Relaxed structures: Bi2O2Te

In Bi2O2Te, every Te atom was replaced by S or Se. Each began in the structure of Bi2O2Te, and the atoms and the lattice relaxed within its symmetry.

Bi2O2S (R3m), unstable to distortion according to a learned potential, relaxed in rev-vdW-DF2 (VASP):
{"group": "R3m", "cell": {"a": 3.765, "c": 23.6}, "sites": [["Bi", "3a", 0, 0, 0.4004], ["Bi", "3a", 0, 0, 0.6055], ["O", "3a", 0, 0, 0.7633], ["O", "3a", 0, 0, 0.9981], ["S", "3a", 0, 0, 0.2035]]}

Bi2O2Se (R3m), held on the lattice of Bi2O2Te, relaxed in rev-vdW-DF2 (VASP):
{"group": "R3m", "cell": {"a": 3.852, "c": 25.164}, "sites": [["Bi", "3a", 0, 0, 0.3891], ["Bi", "3a", 0, 0, 0.6036], ["O", "3a", 0, 0, 0.0004], ["O", "3a", 0, 0, 0.244], ["Se", "3a", 0, 0, 0.792]]}
